Crystal record: In2ZnTe2 (P21/m)

In2ZnTe2 was built from In2HgTe2 (P21/m) by replacing Hg by Zn.

GPAW relaxed the cell in PBEsol, with GPAW's PBE PAW data sets, plane waves to 550 eV, Gaussian smearing of 0.1 eV. That geometry also served for the hybrid HSE06 (VASP). A copy was also relaxed with the machine-learned potential PET-OMAD-S and r2SCAN (VASP).

Computing times, on virtual CPUs of a shared Intel Xeon server
Method | k-points | One run
PBEsol (GPAW) | 5×8×3 | 2.6 min on 4 CPUs
SCAN+rVV10 (VASP) | 5×8×3 | not given
r2SCAN (VASP) | 5×8×3 | not given
HSE06 (VASP) | 6×8×4 | not given
PET-OMAD-S | n/a | under 1 s on 1 CPU
One run is the wall time to compute the 10-atom cell from scratch, at fixed geometry with those k-points, plus any analysis of its bands, orbitals and charges, which differs between methods. HSE06 (VASP) takes its exact exchange from every second k-point along each axis.

HSE06 tends to make a metal's bands too wide and its moments too large, so a GGA is often nearer to measurement. The density of states is a broadened average over interpolated bands, and can be 20% or more from the value at the Fermi level itself.

Property | Method and value
Formation energy (eV/atom) | PBEsol gives −0.145, PET-OMAD-S gives −0.161, r2SCAN gives −0.253
Volume per atom (Å³) | PBEsol gives 27.85, PET-OMAD-S gives 27.87, r2SCAN gives 29.14
Bulk modulus (GPa) | PET-OMAD-S gives 40
Density of states at E_F (states/eV per atom) | PBEsol gives 0.33, HSE06 gives 0.24, r2SCAN gives 0.33

It has no band gap in PBEsol. It has none in HSE06 either.

At 0 K, PET-OMAD-S finds no imaginary vibration in a supercell of 80 atoms.

data_In2ZnTe2
_symmetry_space_group_name_H-M 'P21/m'
_symmetry_Int_Tables_number 11
_cell_length_a 6.453
_cell_length_b 4.21
_cell_length_c 10.347
_cell_angle_alpha 90
_cell_angle_beta 97.81
_cell_angle_gamma 90
loop_
_atom_site_label
_atom_site_fract_x
_atom_site_fract_y
_atom_site_fract_z
In1 0.2454 0.25 0.6096
In2 0.223 0.25 0.1837
Te1 0.2288 0.75 0.391
Te2 0.6698 0.25 0.1891
Zn1 0.1141 0.75 0.0119